Relaxed structures: SnSiGeO6

Biaxial strain was applied to SnSiGeO6 in the (001) plane. Positive strain is tensile. Indices refer to the conventional cell of the ordered crystal (P1). The atoms and the rest of the lattice relaxed, so that the only stress is the imposed one.

SnSiGeO6 (P1), -1.5% biaxial strain in the (001) plane, relaxed in r2SCAN:
9
Lattice="2.2149 -4.2681 -0.0004 5.1072 0.0077 -0.0067 0.0461 -0.0137 5.7896" pbc="T T T"
O 3.11 -0.481 0.579
Si 3.799 -1.918 0.92
O 5.328 -1.681 1.375
O 3.024 -2.675 2.133
Sn 1.255 -2.379 2.864
O 5.711 -4.044 3.592
O 1.168 -1.136 4.35
Ge 4.571 -4.267 4.891
O 3.744 -2.791 5.321

SnSiGeO6 (P1), -1.5% biaxial strain in the (001) plane, relaxed in PBE:
9
Lattice="2.2617 -4.3748 0.0021 5.2002 0.0002 0.0029 0.058 -0.0117 5.89" pbc="T T T"
O 3.189 -0.54 0.564
Si 3.861 -1.992 0.943
O 5.397 -1.745 1.426
O 3.048 -2.723 2.167
Sn 1.27 -2.404 2.919
O 5.84 -4.109 3.662
O 1.219 -1.14 4.418
Ge 4.696 -4.377 4.98
O 3.85 -2.897 5.448

SnSiGeO6 (P1), -3% biaxial strain in the (001) plane, relaxed in r2SCAN:
9
Lattice="2.1811 -4.2031 0.0025 5.0295 0.0076 -0.0031 0.0493 -0.0154 5.8345" pbc="T T T"
O 3.064 -0.443 0.593
Si 3.753 -1.879 0.929
O 5.283 -1.635 1.373
O 3.008 -2.643 2.156
Sn 6.267 -2.343 2.882
O 5.615 -4.016 3.616
O 1.122 -1.144 4.399
Ge 4.493 -4.211 4.937
O 3.67 -2.734 5.366

SnSiGeO6 (P1), -3% biaxial strain in the (001) plane, relaxed in PBE:
9
Lattice="2.2272 -4.3082 0.0024 5.1211 0.0002 0.0041 0.0586 -0.0114 5.9367" pbc="T T T"
O 3.137 -0.5 0.58
Si 3.812 -1.952 0.95
O 5.353 -1.701 1.419
O 3.033 -2.691 2.189
Sn 1.253 -2.374 2.94
O 5.741 -4.078 3.685
O 1.171 -1.146 4.467
Ge 4.614 -4.315 5.025
O 3.77 -2.834 5.49

SnSiGeO6 (P1), -4.5% biaxial strain in the (001) plane, relaxed in r2SCAN:
9
Lattice="2.1474 -4.1381 0.0049 4.9517 0.0075 0.0025 0.055 -0.0152 5.8832" pbc="T T T"
O 3.02 -0.405 0.605
Si 3.707 -1.842 0.939
O 5.239 -1.589 1.375
O 2.991 -2.609 2.181
Sn 6.171 -2.31 2.91
O 5.521 -3.983 3.645
O 1.078 -1.149 4.45
Ge 2.273 -0.017 4.983
O 3.597 -2.68 5.419

SnSiGeO6 (P1), -4.5% biaxial strain in the (001) plane, relaxed in PBE:
9
Lattice="2.1928 -4.2416 0.0046 5.0419 0.0002 0.0072 0.0615 -0.0123 5.9854" pbc="T T T"
O 3.089 -0.46 0.594
Si 3.764 -1.912 0.958
O 5.307 -1.657 1.417
O 3.015 -2.659 2.213
Sn 6.277 -2.343 2.97
O 5.643 -4.046 3.712
O 1.126 -1.153 4.519
Ge 2.343 -0.015 5.069
O 3.694 -2.776 5.537

SnSiGeO6 (P1), -4.5% biaxial strain in the (001) plane, other dimensions held, relaxed in r2SCAN:
9
Lattice="2.1474 -4.1381 0.0008 4.9517 0.0075 -0.0054 0.0458 -0.0144 5.7445" pbc="T T T"
O 3.01 -0.391 0.617
Si 3.713 -1.826 0.913
O 5.251 -1.577 1.317
O 3.017 -2.624 2.146
Sn 6.184 -2.338 2.831
O 5.519 -4.009 3.542
O 1.046 -1.145 4.346
Ge 2.241 -0.011 4.86
O 3.572 -2.66 5.254

SnSiGeO6 (P1), -4.5% biaxial strain in the (001) plane, other dimensions held, relaxed in PBE:
9
Lattice="2.1928 -4.2416 0.0001 5.0419 0.0002 -0.0003 0.0527 -0.0106 5.8451" pbc="T T T"
O 3.076 -0.446 0.608
Si 3.77 -1.898 0.931
O 5.32 -1.648 1.355
O 3.043 -2.673 2.18
Sn 1.248 -2.367 2.891
O 5.643 -4.07 3.608
O 1.095 -1.148 4.416
Ge 4.506 -4.249 4.945
O 3.668 -2.755 5.369
